In2P2S2Te5Se (P1)

In2P2S2Te5Se was built from InPSSe3 (P1) by replacing 83.3% of the Se by Te in an ordered pattern.

How was it computed?
Our DFT code relaxed the cell in r2SCAN, with our DFT code's soft PAW datasets, plane waves to 500 eV, Gaussian smearing of 0.02 eV. That geometry also served for the hybrid HSE06 (our DFT code). A copy was also relaxed with PBEsol (our DFT code).

Computing times, on virtual CPUs of a shared AMD EPYC server
Method | k-points | One run
r2SCAN (our DFT code) | 4×4×3 | 2.4 min on 1 CPU
PBEsol (our DFT code) | 4×4×3 | 97 s on 1 CPU
SCAN+rVV10 (VASP) | 4×4×3 | not given
DD-RSH-CAM (VASP) | 2×2×2 | not given
HSE06 (our DFT code) | 2×2×2 | 68 s on 1 CPU
One run is the wall time to compute the 12-atom cell from scratch, at fixed geometry with those k-points, plus any analysis of its bands, orbitals and charges, which differs between methods. One run of DD-RSH-CAM (VASP) leaves out the run for its permittivity.

Spin-orbit coupling is left out of the properties listed below, though the crystal holds Te. The formation energy's elemental references include orthorhombic P and the S8 molecule.

Where are the atoms?
The crystal is triclinic (P1). Its primitive cell in POSCAR format:
In2P2S2Te5Se
1.0
-2.9675 -3.2216 5.0033
3.2218 3.2508 5.0211
-6.0576 6.3365 -0.0329
P S Te Se In
2 2 5 1 2
Direct
0.9741 0.5002 0.7468
0.48 0.0085 0.2506
0.6689 0.5851 0.7548
0.1769 0.1048 0.2539
0.6036 0.1664 0.0215
0.0889 0.6361 0.5078
0.5753 0.6484 0.2153
0.1661 0.6051 0.9787
0.6556 0.0867 0.4916
0.073 0.1744 0.7365
0.0102 0.0053 0.0032
0.4968 0.4845 0.5061

What does the calculation predict?
Band gap (eV): r2SCAN gives 0.98, HSE06 gives 1.43, PBEsol gives 0.54
Formation energy (eV/atom): r2SCAN gives −0.213, PBEsol gives −0.102
Volume per atom (Å³): r2SCAN gives 32.75, PBEsol gives 30.40
Bulk modulus (GPa): PBEsol gives 20

The machine-learned potential PET-OMAD-S+D3(BJ) disagrees on the volume per atom, giving 27.64 Å³.

What is known of its stability?
At 0 K, r2SCAN finds no imaginary vibration at the zone centre. Its r2SCAN energy of mixing from InPSSe3 and InPSTe3 in the P1 structure is +6 meV/atom.